Relaxed structures: SnPbS2

In SnPbS2, one Pb atom in 8 was replaced by Ga, Sb or Bi. All runs used one cell of 32 atoms, in which the atoms and the lattice relaxed.

SnPbS2 (P4/mmm), relaxed in SCAN (VASP):
{"group": "P4/mmm", "cell": {"a": 4.16, "c": 5.883}, "sites": [["Pb", "1d", 0.5, 0.5, 0.5], ["S", "1b", 0, 0, 0.5], ["S", "1c", 0.5, 0.5, 0], ["Sn", "1a", 0, 0, 0]]}

Ga substituting for Pb in SnPbS2 (P4/mmm), 1 in 8, relaxed in r2SCAN (VASP):
{"group": "I4/mmm", "cell": {"a": 11.725, "c": 11.706}, "sites": [["Ga", "2a", 0, 0, 0], ["Pb", "2b", 0, 0, 0.5], ["Pb", "4c", 0, 0.5, 0], ["Pb", "8h", 0.2489, 0.2489, 0], ["S", "4d", 0, 0.5, 0.25], ["S", "4e", 0, 0, 0.2453], ["S", "8f", 0.25, 0.25, 0.25], ["S", "8i", 0, 0.2455, 0], ["S", "8j", 0, 0.2498, 0.5], ["Sn", "16n", 0, 0.2479, 0.2473]]}

Ga substituting for Pb in SnPbS2 (P4/mmm), 1 in 8, relaxed in PBEsol (VASP):
{"group": "I4/mmm", "cell": {"a": 11.587, "c": 11.572}, "sites": [["Ga", "2a", 0, 0, 0], ["Pb", "2b", 0, 0, 0.5], ["Pb", "4c", 0, 0.5, 0], ["Pb", "8h", 0.2488, 0.2488, 0], ["S", "4d", 0, 0.5, 0.25], ["S", "4e", 0, 0, 0.2441], ["S", "8f", 0.25, 0.25, 0.25], ["S", "8i", 0, 0.2441, 0], ["S", "8j", 0, 0.2499, 0.5], ["Sn", "16n", 0, 0.2481, 0.2478]]}

Sb substituting for Pb in SnPbS2 (P4/mmm), 1 in 8, relaxed in r2SCAN (VASP):
{"group": "I4/mmm", "cell": {"a": 11.768, "c": 11.767}, "sites": [["Pb", "2b", 0, 0, 0.5], ["Pb", "4c", 0, 0.5, 0], ["Pb", "8h", 0.2497, 0.2497, 0.5], ["S", "4d", 0, 0.5, 0.25], ["S", "4e", 0, 0, 0.2409], ["S", "8f", 0.25, 0.25, 0.25], ["S", "8i", 0, 0.2404, 0], ["S", "8j", 0, 0.25, 0.5], ["Sb", "2a", 0, 0, 0], ["Sn", "16n", 0, 0.2502, 0.2503]]}

Sb substituting for Pb in SnPbS2 (P4/mmm), 1 in 8, relaxed in PBEsol (VASP):
{"group": "I4/mmm", "cell": {"a": 11.63, "c": 11.628}, "sites": [["Pb", "2b", 0, 0, 0.5], ["Pb", "4c", 0, 0.5, 0], ["Pb", "8h", 0.2496, 0.2496, 0.5], ["S", "4d", 0, 0.5, 0.25], ["S", "4e", 0, 0, 0.2414], ["S", "8f", 0.25, 0.25, 0.25], ["S", "8i", 0, 0.2408, 0], ["S", "8j", 0, 0.25, 0.5], ["Sb", "2a", 0, 0, 0], ["Sn", "16n", 0, 0.2503, 0.2504]]}

Bi substituting for Pb in SnPbS2 (P4/mmm), 1 in 8, relaxed in r2SCAN (VASP):
{"group": "I4/mmm", "cell": {"a": 11.791, "c": 11.789}, "sites": [["Bi", "2a", 0, 0, 0], ["Pb", "2b", 0, 0, 0.5], ["Pb", "4c", 0, 0.5, 0], ["Pb", "8h", 0.2494, 0.2494, 0.5], ["S", "4d", 0, 0.5, 0.25], ["S", "4e", 0, 0, 0.2444], ["S", "8f", 0.25, 0.25, 0.25], ["S", "8i", 0, 0.244, 0], ["S", "8j", 0, 0.25, 0.5], ["Sn", "16n", 0, 0.2508, 0.251]]}

Bi substituting for Pb in SnPbS2 (P4/mmm), 1 in 8, relaxed in PBEsol (VASP):
{"group": "I4/mmm", "cell": {"a": 11.652, "c": 11.65}, "sites": [["Bi", "2a", 0, 0, 0], ["Pb", "2b", 0, 0, 0.5], ["Pb", "4c", 0, 0.5, 0], ["Pb", "8h", 0.2493, 0.2493, 0.5], ["S", "4d", 0, 0.5, 0.25], ["S", "4e", 0, 0, 0.2451], ["S", "8f", 0.25, 0.25, 0.25], ["S", "8i", 0, 0.2448, 0], ["S", "8j", 0, 0.25, 0.5], ["Sn", "16n", 0, 0.2508, 0.2509]]}

Bi substituting for Pb in SnPbS2 (P4/mmm), 1 in 8, relaxed in SCAN (VASP):
{"group": "I4/mmm", "cell": {"a": 11.754, "c": 11.754}, "sites": [["Bi", "2a", 0, 0, 0], ["Pb", "2b", 0, 0, 0.5], ["Pb", "4c", 0, 0.5, 0], ["Pb", "8h", 0.2494, 0.2494, 0.5], ["S", "4d", 0, 0.5, 0.25], ["S", "4e", 0, 0, 0.245], ["S", "8f", 0.25, 0.25, 0.25], ["S", "8i", 0, 0.2448, 0], ["S", "8j", 0, 0.25, 0.5], ["Sn", "16n", 0, 0.2508, 0.2511]]}
